Relaxed structures: KAgSe

One point defect at a time was put into KAgSe: K vacancy; Ag vacancy. The perfect cell has 24 atoms. Its lattice was held, and the atoms relaxed.

KAgSe (P4/nmm), relaxed in r2SCAN (our DFT code):
{"group": "P4/nmm", "origin": 2, "cell": {"a": 4.508, "c": 7.692}, "sites": [["Ag", "2a", 0.25, 0.75, 0], ["K", "2c", 0.25, 0.25, 0.3382], ["Se", "2c", 0.25, 0.25, 0.7829]]}

KAgSe (P4/nmm), relaxed in LDA (CP2K):
{"group": "P4/nmm", "origin": 2, "cell": {"a": 4.372, "c": 7.509}, "sites": [["Ag", "2a", 0.25, 0.75, 0], ["K", "2c", 0.25, 0.25, 0.3388], ["Se", "2c", 0.25, 0.25, 0.7804]]}

A neutral K vacancy in KAgSe (P4/nmm), 24-atom cell, relaxed in r2SCAN (our DFT code):
{"group": "I4mm", "cell": {"a": 9.016, "c": 15.384}, "sites": [["Ag", "8d", 0, 0.2353, 0.0045], ["Ag", "8d", 0, 0.2522, 0.5004], ["K", "2a", 0, 0, 0.6673], ["K", "4b", 0, 0.5, 0.1688], ["K", "8c", 0.2435, 0.2435, 0.3273], ["Se", "2a", 0, 0, 0.3988], ["Se", "2a", 0, 0, 0.8862], ["Se", "4b", 0, 0.5, 0.3952], ["Se", "8c", 0.2487, 0.2487, 0.6055]]}

A neutral K vacancy in KAgSe (P4/nmm), 24-atom cell, relaxed in PBEsol (our DFT code):
{"group": "I4mm", "cell": {"a": 8.876, "c": 15.282}, "sites": [["Ag", "8d", 0, 0.2379, 0.0032], ["Ag", "8d", 0, 0.2503, 0.501], ["K", "2a", 0, 0, 0.6684], ["K", "4b", 0, 0.5, 0.1687], ["K", "8c", 0.2435, 0.2435, 0.3274], ["Se", "2a", 0, 0, 0.3986], ["Se", "2a", 0, 0, 0.888], ["Se", "4b", 0, 0.5, 0.3969], ["Se", "8c", 0.2496, 0.2496, 0.6046]]}

A neutral K vacancy in KAgSe (P4/nmm), 24-atom cell, relaxed in r2SCAN+D3(BJ)-ATM (our DFT code):
{"group": "I4mm", "cell": {"a": 8.936, "c": 15.29}, "sites": [["Ag", "8d", 0, 0.2366, 0.0041], ["Ag", "8d", 0, 0.2521, 0.5006], ["K", "2a", 0, 0, 0.6684], ["K", "4b", 0, 0.5, 0.1703], ["K", "8c", 0.2434, 0.2434, 0.3262], ["Se", "2a", 0, 0, 0.3973], ["Se", "2a", 0, 0, 0.8854], ["Se", "4b", 0, 0.5, 0.394], ["Se", "8c", 0.2492, 0.2492, 0.6069]]}

A neutral K vacancy in KAgSe (P4/nmm), 24-atom cell, relaxed in LDA (CP2K):
{"group": "I4mm", "cell": {"a": 8.743, "c": 15.019}, "sites": [["Ag", "8d", 0, 0.2394, 0.0026], ["Ag", "8d", 0, 0.2497, 0.5012], ["K", "2a", 0, 0, 0.6686], ["K", "4b", 0, 0.5, 0.1693], ["K", "8c", 0.2438, 0.2438, 0.3272], ["Se", "2a", 0, 0, 0.3952], ["Se", "2a", 0, 0, 0.8858], ["Se", "4b", 0, 0.5, 0.3945], ["Se", "8c", 0.2499, 0.2499, 0.1074]]}

A neutral Ag vacancy in KAgSe (P4/nmm), 24-atom cell, relaxed in r2SCAN (our DFT code):
{"group": "I-4m2", "cell": {"a": 9.016, "c": 15.384}, "sites": [["Ag", "2b", 0, 0, 0.5], ["Ag", "4f", 0, 0.5, 0.5004], ["Ag", "8g", 0.2475, 0.2475, 0], ["K", "8i", 0, 0.2397, 0.8382], ["K", "8i", 0, 0.2526, 0.3289], ["Se", "8i", 0, 0.2483, 0.6081], ["Se", "8i", 0, 0.2566, 0.1047]]}

A neutral Ag vacancy in KAgSe (P4/nmm), 24-atom cell, relaxed in PBEsol (our DFT code):
{"group": "I-4m2", "cell": {"a": 8.876, "c": 15.282}, "sites": [["Ag", "2b", 0, 0, 0.5], ["Ag", "4f", 0, 0.5, 0.501], ["Ag", "8g", 0.249, 0.249, 0], ["K", "8i", 0, 0.2394, 0.8383], ["K", "8i", 0, 0.2536, 0.3288], ["Se", "8i", 0, 0.2481, 0.6071], ["Se", "8i", 0, 0.2559, 0.1028]]}

A neutral Ag vacancy in KAgSe (P4/nmm), 24-atom cell, relaxed in r2SCAN+D3(BJ)-ATM (our DFT code):
{"group": "I-4m2", "cell": {"a": 8.936, "c": 15.29}, "sites": [["Ag", "2b", 0, 0, 0.5], ["Ag", "4f", 0, 0.5, 0.5007], ["Ag", "8g", 0.2473, 0.2473, 0], ["K", "8i", 0, 0.2401, 0.8366], ["K", "8i", 0, 0.2526, 0.3278], ["Se", "8i", 0, 0.2483, 0.6094], ["Se", "8i", 0, 0.2558, 0.1056]]}

A neutral Ag vacancy in KAgSe (P4/nmm), 24-atom cell, relaxed in LDA (CP2K):
{"group": "I-4m2", "cell": {"a": 8.743, "c": 15.019}, "sites": [["Ag", "2b", 0, 0, 0.5], ["Ag", "4f", 0, 0.5, 0.5016], ["Ag", "8g", 0.2499, 0.2499, 0], ["K", "8i", 0, 0.2396, 0.8378], ["K", "8i", 0, 0.2541, 0.328], ["Se", "8i", 0, 0.2478, 0.6103], ["Se", "8i", 0, 0.2547, 0.1045]]}
